Relaxed structures: Hf3ZrN4

In Hf3ZrN4, one N atom in 16 (next to 6 Hf) was replaced by C or O. All runs used one cell of 32 atoms, in which the atoms and the lattice relaxed.

C substituting for N (next to 6 Hf) in Hf3ZrN4 (Pm-3m), 1 in 16, relaxed in PBEsol (Quantum ESPRESSO):
{"group": "Im-3m", "cell": {"a": 9.037}, "sites": [["C", "2a", 0, 0, 0], ["Hf", "12d", 0, 0.25, 0.5], ["Hf", "12e", 0, 0, 0.2482], ["N", "6b", 0, 0, 0.5], ["N", "24h", 0, 0.2507, 0.2507], ["Zr", "8c", 0.25, 0.25, 0.25]]}

O substituting for N (next to 6 Hf) in Hf3ZrN4 (Pm-3m), 1 in 16, relaxed in PBEsol (Quantum ESPRESSO):
{"group": "Im-3m", "cell": {"a": 9.027}, "sites": [["Hf", "12d", 0, 0.25, 0.5], ["Hf", "12e", 0, 0, 0.2598], ["N", "6b", 0, 0, 0.5], ["N", "24h", 0, 0.2484, 0.2484], ["O", "2a", 0, 0, 0], ["Zr", "8c", 0.25, 0.25, 0.25]]}
